Relaxed structures: Zr2NiZn3

The outermost plane of Zn on both faces of a (10-10) film of Zr2NiZn3 was replaced by Li, Ag or Hg. The film has 24 atoms in its cell. They relaxed, at the in-plane lattice that an earlier step gave it.

A (10-10) film of Zr2NiZn3, about 9 Å thick (on the ordered crystal's own axes), spin-polarized, relaxed in PBEsol:
24
Lattice="5.0817 0 0 0 8.211 0 0 0 20.3335" pbc="T T F"
Zn 2.541 2.053 6.46
Zr 0 0.524 6.676
Zr 0 3.582 6.676
Zn 1.275 6.158 7.189
Zn 3.807 6.158 7.189
Ni 2.541 4.121 7.961
Ni 2.541 8.196 7.961
Zn 1.284 2.053 8.716
Zn 3.797 2.053 8.716
Zn 2.541 6.158 9.425
Zr 0 4.562 9.467
Zr 0 7.754 9.467
Zr 2.541 0.457 10.866
Zn 0 2.053 10.908
Zr 2.541 3.649 10.866
Zn 1.256 6.158 11.618
Zn 3.825 6.158 11.618
Ni 0 0.015 12.372
Ni 0 4.09 12.372
Zn 1.266 2.053 13.145
Zn 3.816 2.053 13.145
Zr 2.541 4.629 13.657
Zr 2.541 7.687 13.657
Zn 0 6.158 13.874

A (10-10) film of Zr2NiZn3, about 9 Å thick (on the ordered crystal's own axes), spin-polarized, relaxed in r2SCAN (doubtful):
24
Lattice="5.0817 0 0 0 8.211 0 0 0 20.3335" pbc="T T F"
Zn 2.541 2.053 6.438
Zr 0 0.511 6.603
Zr 0 3.595 6.603
Zn 1.28 6.158 7.144
Zn 3.802 6.158 7.144
Ni 2.541 4.127 7.896
Ni 2.541 8.19 7.896
Zn 1.284 2.053 8.695
Zn 3.798 2.053 8.695
Zr 0 4.568 9.431
Zn 2.541 6.158 9.406
Zr 0 7.748 9.431
Zr 2.541 0.463 10.902
Zn 0 2.053 10.928
Zr 2.541 3.643 10.902
Zn 1.257 6.158 11.638
Zn 3.825 6.158 11.638
Ni 0 0.021 12.437
Ni 0 4.084 12.437
Zn 1.261 2.053 13.19
Zn 3.821 2.053 13.19
Zr 2.541 4.616 13.731
Zr 2.541 7.7 13.731
Zn 0 6.158 13.895

A (10-10) film of Zr2NiZn3, about 9 Å thick (on the ordered crystal's own axes), with Li for the outermost Zn, spin-polarized, relaxed in PBEsol:
24
Lattice="5.0817 0 0 0 8.211 0 0 0 20.4147" pbc="T T F"
Li 2.541 2.053 6.283
Zr 0 0.413 6.792
Zr 0 3.693 6.792
Zn 1.288 6.158 7.238
Zn 3.794 6.158 7.238
Ni 2.541 4.134 8.03
Ni 2.541 8.183 8.03
Zn 1.294 2.053 8.666
Zn 3.787 2.053 8.666
Zn 2.541 6.158 9.499
Zr 0 4.555 9.586
Zr 0 7.762 9.586
Zr 2.541 0.449 10.828
Zr 2.541 3.656 10.828
Zn 0 2.053 10.916
Zn 1.247 6.158 11.749
Zn 3.835 6.158 11.749
Ni 0 0.028 12.385
Ni 0 4.077 12.385
Zn 1.253 2.053 13.177
Zn 3.829 2.053 13.177
Zr 2.541 4.518 13.623
Zr 2.541 7.798 13.623
Li 0 6.158 14.132

A (10-10) film of Zr2NiZn3, about 9 Å thick (on the ordered crystal's own axes), with Li for the outermost Zn, spin-polarized, relaxed in r2SCAN (doubtful):
24
Lattice="5.0817 0 0 0 8.211 0 0 0 20.4147" pbc="T T F"
Li 2.541 2.053 6.257
Zr 0 0.398 6.699
Zr 0 3.707 6.699
Zn 1.295 6.158 7.215
Zn 3.787 6.158 7.215
Ni 2.541 4.122 7.939
Ni 2.541 8.195 7.939
Zn 1.293 2.053 8.647
Zn 3.789 2.053 8.647
Zr 0 4.576 9.507
Zn 2.541 6.158 9.477
Zr 0 7.74 9.507
Zr 2.541 0.471 10.908
Zn 0 2.053 10.937
Zr 2.541 3.635 10.908
Zn 1.248 6.158 11.768
Zn 3.834 6.158 11.768
Ni 0 0.016 12.476
Ni 0 4.089 12.476
Zn 1.246 2.053 13.2
Zn 3.836 2.053 13.2
Zr 2.541 4.504 13.716
Zr 2.541 7.813 13.716
Li 0 6.158 14.158

A (10-10) film of Zr2NiZn3, about 9 Å thick (on the ordered crystal's own axes), with Ag for the outermost Zn, spin-polarized, relaxed in PBEsol:
24
Lattice="5.0817 0 0 0 8.211 0 0 0 20.4147" pbc="T T F"
Ag 2.541 2.053 6.338
Zr 0 0.49 6.702
Zr 0 3.616 6.702
Zn 1.273 6.158 7.238
Zn 3.809 6.158 7.238
Ni 2.541 4.134 8.029
Ni 2.541 8.182 8.029
Zn 1.283 2.053 8.724
Zn 3.799 2.053 8.724
Zr 0 4.559 9.515
Zn 2.541 6.158 9.475
Zr 0 7.757 9.515
Zr 2.541 0.454 10.9
Zn 0 2.053 10.94
Zr 2.541 3.652 10.9
Zn 1.258 6.158 11.69
Zn 3.823 6.158 11.69
Ni 0 0.029 12.385
Ni 0 4.077 12.385
Zn 1.268 2.053 13.177
Zn 3.814 2.053 13.177
Zr 2.541 4.595 13.712
Zr 2.541 7.721 13.712
Ag 0 6.158 14.077

A (10-10) film of Zr2NiZn3, about 9 Å thick (on the ordered crystal's own axes), with Ag for the outermost Zn, spin-polarized, relaxed in r2SCAN (doubtful):
24
Lattice="5.0817 0 0 0 8.211 0 0 0 20.4147" pbc="T T F"
Ag 2.541 2.053 6.255
Zr 0 0.451 6.646
Zr 0 3.655 6.646
Zn 1.281 6.158 7.181
Zn 3.801 6.158 7.181
Ni 2.541 4.133 7.939
Ni 2.541 8.183 7.939
Zn 1.283 2.053 8.7
Zn 3.799 2.053 8.7
Zn 2.541 6.158 9.438
Zr 0 4.569 9.492
Zr 0 7.747 9.492
Zr 2.541 0.464 10.923
Zr 2.541 3.642 10.923
Zn 0 2.053 10.976
Zn 1.258 6.158 11.715
Zn 3.824 6.158 11.715
Ni 0 0.028 12.476
Ni 0 4.078 12.476
Zn 1.26 2.053 13.234
Zn 3.822 2.053 13.234
Zr 2.541 4.556 13.768
Zr 2.541 7.76 13.768
Ag 0 6.158 14.159

A (10-10) film of Zr2NiZn3, about 9 Å thick (on the ordered crystal's own axes), with Hg for the outermost Zn, spin-polarized, relaxed in PBEsol:
24
Lattice="5.0817 0 0 0 8.211 0 0 0 20.4147" pbc="T T F"
Hg 2.541 2.053 6.183
Zr 0 0.495 6.687
Zr 0 3.611 6.687
Zn 1.272 6.158 7.251
Zn 3.81 6.158 7.251
Ni 2.541 4.137 8.023
Ni 2.541 8.18 8.023
Zn 1.284 2.053 8.732
Zn 3.798 2.053 8.732
Zr 0 4.558 9.53
Zn 2.541 6.158 9.482
Zr 0 7.758 9.53
Zr 2.541 0.453 10.884
Zn 0 2.053 10.933
Zr 2.541 3.653 10.884
Zn 1.257 6.158 11.683
Zn 3.825 6.158 11.683
Ni 0 0.031 12.392
Ni 0 4.074 12.392
Zn 1.269 2.053 13.164
Zn 3.813 2.053 13.164
Zr 2.541 4.6 13.728
Zr 2.541 7.716 13.728
Hg 0 6.158 14.231

A (10-10) film of Zr2NiZn3, about 9 Å thick (on the ordered crystal's own axes), with Hg for the outermost Zn, spin-polarized, relaxed in r2SCAN (doubtful):
24
Lattice="5.0817 0 0 0 8.211 0 0 0 20.4147" pbc="T T F"
Hg 2.541 2.053 6.124
Zr 0 0.484 6.624
Zr 0 3.622 6.624
Zn 1.281 6.158 7.197
Zn 3.801 6.158 7.197
Ni 2.541 4.138 7.96
Ni 2.541 8.178 7.96
Zn 1.285 2.053 8.714
Zn 3.797 2.053 8.714
Zr 0 4.573 9.477
Zn 2.541 6.158 9.457
Zr 0 7.743 9.477
Zr 2.541 0.468 10.938
Zr 2.541 3.638 10.938
Zn 0 2.053 10.958
Zn 1.256 6.158 11.701
Zn 3.826 6.158 11.701
Ni 0 0.033 12.455
Ni 0 4.073 12.455
Zn 1.26 2.053 13.218
Zn 3.821 2.053 13.218
Zr 2.541 4.589 13.791
Zr 2.541 7.727 13.791
Hg 0 6.158 14.291
